Relaxed structures: MoCoGa

In MoCoGa, one Co atom in 8 was replaced by Mn, Ni or Ir. All runs used one cell of 24 atoms, in which the atoms and the lattice relaxed.

MoCoGa (F-43m), relaxed in PBEsol (GPAW):
{"group": "F-43m", "cell": {"a": 5.569}, "sites": [["Co", "4d", 0.25, 0.25, 0.75], ["Ga", "4b", 0, 0, 0.5], ["Mo", "4a", 0, 0, 0]]}

MoCoGa (F-43m), relaxed in LDA (our DFT code):
{"group": "F-43m", "cell": {"a": 5.512}, "sites": [["Co", "4d", 0.25, 0.25, 0.75], ["Ga", "4b", 0, 0, 0.5], ["Mo", "4a", 0, 0, 0]]}

MoCoGa (F-43m), relaxed in r2SCAN+rVV10 (our DFT code):
{"group": "F-43m", "cell": {"a": 5.567}, "sites": [["Co", "4d", 0.25, 0.25, 0.75], ["Ga", "4b", 0, 0, 0.5], ["Mo", "4a", 0, 0, 0]]}

MoCoGa (F-43m), relaxed in HISS (our DFT code):
{"group": "F-43m", "cell": {"a": 5.526}, "sites": [["Co", "4d", 0.25, 0.25, 0.75], ["Ga", "4b", 0, 0, 0.5], ["Mo", "4a", 0, 0, 0]]}

MoCoGa (F-43m), relaxed in HSE06 (our DFT code):
{"group": "F-43m", "cell": {"a": 5.555}, "sites": [["Co", "4d", 0.25, 0.25, 0.75], ["Ga", "4b", 0, 0, 0.5], ["Mo", "4a", 0, 0, 0]]}

Mn substituting for Co in MoCoGa (F-43m), 1 in 8, spin-polarized, relaxed in r2SCAN (our DFT code):
{"group": "F-43m", "cell": {"a": 11.19}, "sites": [["Co", "4c", 0.25, 0.25, 0.25], ["Co", "24f", 0, 0, 0.2491], ["Ga", "16e", 0.1244, 0.1244, 0.8756], ["Ga", "16e", 0.1248, 0.1248, 0.3752], ["Mn", "4d", 0.25, 0.25, 0.75], ["Mo", "16e", 0.125, 0.125, 0.125], ["Mo", "16e", 0.1254, 0.1254, 0.6254]]}

Mn substituting for Co in MoCoGa (F-43m), 1 in 8, spin-polarized, relaxed in PBEsol (GPAW):
{"group": "F-43m", "cell": {"a": 11.16}, "sites": [["Co", "4c", 0.25, 0.25, 0.25], ["Co", "24f", 0, 0, 0.249], ["Ga", "16e", 0.1246, 0.1246, 0.8754], ["Ga", "16e", 0.1248, 0.1248, 0.3752], ["Mn", "4d", 0.25, 0.25, 0.75], ["Mo", "16e", 0.1248, 0.1248, 0.1248], ["Mo", "16e", 0.1257, 0.1257, 0.6257]]}

Mn substituting for Co in MoCoGa (F-43m), 1 in 8, spin-polarized, relaxed in LDA (our DFT code):
{"group": "F-43m", "cell": {"a": 11.043}, "sites": [["Co", "4c", 0.25, 0.25, 0.25], ["Co", "24f", 0, 0, 0.249], ["Ga", "16e", 0.1246, 0.1246, 0.8754], ["Ga", "16e", 0.1248, 0.1248, 0.3752], ["Mn", "4d", 0.25, 0.25, 0.75], ["Mo", "16e", 0.1248, 0.1248, 0.1248], ["Mo", "16e", 0.1258, 0.1258, 0.6258]]}

Mn substituting for Co in MoCoGa (F-43m), 1 in 8, spin-polarized, relaxed in r2SCAN+rVV10 (our DFT code):
{"group": "F-43m", "cell": {"a": 11.16}, "sites": [["Co", "4c", 0.25, 0.25, 0.25], ["Co", "24f", 0, 0, 0.2491], ["Ga", "16e", 0.1244, 0.1244, 0.8756], ["Ga", "16e", 0.1248, 0.1248, 0.3752], ["Mn", "4d", 0.25, 0.25, 0.75], ["Mo", "16e", 0.125, 0.125, 0.125], ["Mo", "16e", 0.1254, 0.1254, 0.6254]]}

Ni substituting for Co in MoCoGa (F-43m), 1 in 8, relaxed in r2SCAN (our DFT code):
{"group": "F-43m", "cell": {"a": 11.173}, "sites": [["Co", "4c", 0.25, 0.25, 0.25], ["Co", "24f", 0, 0, 0.2506], ["Ga", "16e", 0.1254, 0.1254, 0.8746], ["Ga", "16e", 0.1257, 0.1257, 0.3743], ["Mo", "16e", 0.123, 0.123, 0.623], ["Mo", "16e", 0.1249, 0.1249, 0.1249], ["Ni", "4d", 0.25, 0.25, 0.75]]}

Ni substituting for Co in MoCoGa (F-43m), 1 in 8, relaxed in PBEsol (GPAW):
{"group": "F-43m", "cell": {"a": 11.148}, "sites": [["Co", "4c", 0.25, 0.25, 0.25], ["Co", "24f", 0, 0, 0.2505], ["Ga", "16e", 0.1255, 0.1255, 0.8745], ["Ga", "16e", 0.1257, 0.1257, 0.3743], ["Mo", "16e", 0.1231, 0.1231, 0.6231], ["Mo", "16e", 0.1249, 0.1249, 0.1249], ["Ni", "4d", 0.25, 0.25, 0.75]]}

Ni substituting for Co in MoCoGa (F-43m), 1 in 8, relaxed in LDA (our DFT code):
{"group": "F-43m", "cell": {"a": 11.033}, "sites": [["Co", "4c", 0.25, 0.25, 0.25], ["Co", "24f", 0, 0, 0.2505], ["Ga", "16e", 0.1254, 0.1254, 0.8746], ["Ga", "16e", 0.1256, 0.1256, 0.3744], ["Mo", "16e", 0.1231, 0.1231, 0.6231], ["Mo", "16e", 0.1249, 0.1249, 0.1249], ["Ni", "4d", 0.25, 0.25, 0.75]]}

Ni substituting for Co in MoCoGa (F-43m), 1 in 8, relaxed in r2SCAN+rVV10 (our DFT code):
{"group": "F-43m", "cell": {"a": 11.143}, "sites": [["Co", "4c", 0.25, 0.25, 0.25], ["Co", "24f", 0, 0, 0.2506], ["Ga", "16e", 0.1254, 0.1254, 0.8746], ["Ga", "16e", 0.1257, 0.1257, 0.3743], ["Mo", "16e", 0.123, 0.123, 0.623], ["Mo", "16e", 0.1249, 0.1249, 0.1249], ["Ni", "4d", 0.25, 0.25, 0.75]]}

Ir substituting for Co in MoCoGa (F-43m), 1 in 8, relaxed in r2SCAN (our DFT code):
{"group": "F-43m", "cell": {"a": 11.251}, "sites": [["Co", "4c", 0.25, 0.25, 0.25], ["Co", "24f", 0, 0, 0.251], ["Ga", "16e", 0.121, 0.121, 0.879], ["Ga", "16e", 0.1263, 0.1263, 0.3737], ["Ir", "4d", 0.25, 0.25, 0.75], ["Mo", "16e", 0.1209, 0.1209, 0.6209], ["Mo", "16e", 0.125, 0.125, 0.125]]}

Ir substituting for Co in MoCoGa (F-43m), 1 in 8, relaxed in PBEsol (GPAW):
{"group": "F-43m", "cell": {"a": 11.224}, "sites": [["Co", "4c", 0.25, 0.25, 0.25], ["Co", "24f", 0, 0, 0.251], ["Ga", "16e", 0.1207, 0.1207, 0.8793], ["Ga", "16e", 0.1262, 0.1262, 0.3738], ["Ir", "4d", 0.25, 0.25, 0.75], ["Mo", "16e", 0.121, 0.121, 0.621], ["Mo", "16e", 0.1252, 0.1252, 0.1252]]}

Ir substituting for Co in MoCoGa (F-43m), 1 in 8, relaxed in LDA (our DFT code):
{"group": "F-43m", "cell": {"a": 11.113}, "sites": [["Co", "4c", 0.25, 0.25, 0.25], ["Co", "24f", 0, 0, 0.251], ["Ga", "16e", 0.1206, 0.1206, 0.8794], ["Ga", "16e", 0.1263, 0.1263, 0.3737], ["Ir", "4d", 0.25, 0.25, 0.75], ["Mo", "16e", 0.1207, 0.1207, 0.6207], ["Mo", "16e", 0.1251, 0.1251, 0.1251]]}

Ir substituting for Co in MoCoGa (F-43m), 1 in 8, relaxed in r2SCAN+rVV10 (our DFT code):
{"group": "F-43m", "cell": {"a": 11.22}, "sites": [["Co", "4c", 0.25, 0.25, 0.25], ["Co", "24f", 0, 0, 0.251], ["Ga", "16e", 0.1209, 0.1209, 0.8791], ["Ga", "16e", 0.1263, 0.1263, 0.3737], ["Ir", "4d", 0.25, 0.25, 0.75], ["Mo", "16e", 0.1208, 0.1208, 0.6208], ["Mo", "16e", 0.125, 0.125, 0.125]]}

Ir substituting for Co in MoCoGa (F-43m), 1 in 8, relaxed in HSE06 (our DFT code):
{"group": "F-43m", "cell": {"a": 11.201}, "sites": [["Co", "4c", 0.25, 0.25, 0.25], ["Co", "24f", 0, 0, 0.2511], ["Ga", "16e", 0.1198, 0.1198, 0.8802], ["Ga", "16e", 0.1254, 0.1254, 0.3746], ["Ir", "4d", 0.25, 0.25, 0.75], ["Mo", "16e", 0.1217, 0.1217, 0.6217], ["Mo", "16e", 0.1259, 0.1259, 0.1259]]}
